Crystal record: YZnP (P-6m2)

YZnP was built from YCuP (P-6m2) by replacing Cu by Zn.

Structure relaxed by PBEsol in our DFT code. Relaxed separately: the hybrid HSE06 (our DFT code).

Computing times, on virtual CPUs of a shared AMD EPYC server
Method | k-points | One run
PBEsol (our DFT code) | 11×11×10 | 21 s on 1 CPU
r2SCAN (our DFT code) | 11×11×10 | 34 s on 1 CPU
HISS (our DFT code) | 9×9×8 | 43 s on 2 CPUs
HSE06 (our DFT code) | 9×9×8 | 42 s on 2 CPUs
RPA@r2SCAN (VASP) | n/a | not given
One run is the wall time to compute the 3-atom cell from scratch, at fixed geometry with those k-points, plus any analysis of its bands, orbitals and charges, which differs between methods. The RPA's time for a cell covers about twenty starts of its program, on the primitive cell and several k-meshes, which count as one run.

The formation energy's elemental references include orthorhombic P. The plasma energy is the unscreened one, from the bands' slopes on the Fermi surface, which was sampled on a fine grid of its own, and not on the k-mesh. It is not the plasmon's energy, which is shifted by transitions between bands. Among metals that have been measured, Drude fits to optical data mostly come within 10% of such values for simple and noble metals. They are up to about 40% lower for transition metals and their compounds, and lower still for strongly correlated ones. The mean over directions is a root mean square. The product ρλ of resistivity and mean free path follows from the Fermi surface alone, which was sampled on a fine grid of its own, and not on the k-mesh. It assumes one mean free path λ for all electrons, and gives neither ρ nor λ by itself. The smaller it is, the less resistivity a thin film's or wire's surfaces add. As a guide to real films it is rough: among metals that have been measured, fits to resistivity against thickness match it for some, and are larger for most, at times tenfold. The mean over directions is a harmonic one. HSE06 tends to make a metal's bands too wide and its moments too large, so a GGA is often nearer to measurement.

data_YZnP
_symmetry_space_group_name_H-M 'P-6m2'
_symmetry_Int_Tables_number 187
_cell_length_a 4.008
_cell_length_b 4.008
_cell_length_c 3.835
_cell_angle_alpha 90
_cell_angle_beta 90
_cell_angle_gamma 120
loop_
_atom_site_label
_atom_site_fract_x
_atom_site_fract_y
_atom_site_fract_z
P1 0.6667 0.3333 0.5
Zn1 0.3333 0.6667 0.5
Y1 0 0 0

Property | PBEsol | HSE06
Formation energy (eV/atom) | −0.898 | −0.911
Volume per atom (Å³) | 17.79 | 18.44
Drude plasma energy (mean over directions), in eV | 2.05 | n/a
Resistivity times mean free path, ρλ (mean over directions), in 10⁻¹⁶ Ω m² | 65.3 | n/a

It has no band gap in PBEsol. It has none in HISS or HSE06 either.

At 0 K, PBEsol finds no imaginary vibration in a supercell of 144 atoms, though optPBE-vdW in the program VASP finds it unstable, with imaginary vibration at the zone centre (down to 27i cm⁻¹). The RPA's numerical error is about 5 meV per atom in a crystal with a clear gap and 15 in one without, or at times three times that, so it doesn't resolve smaller differences. In RPA@r2SCAN (VASP), at the PBEsol geometry and so with some strain energy, this crystal's formation energy from the elements is −0.880 eV/atom.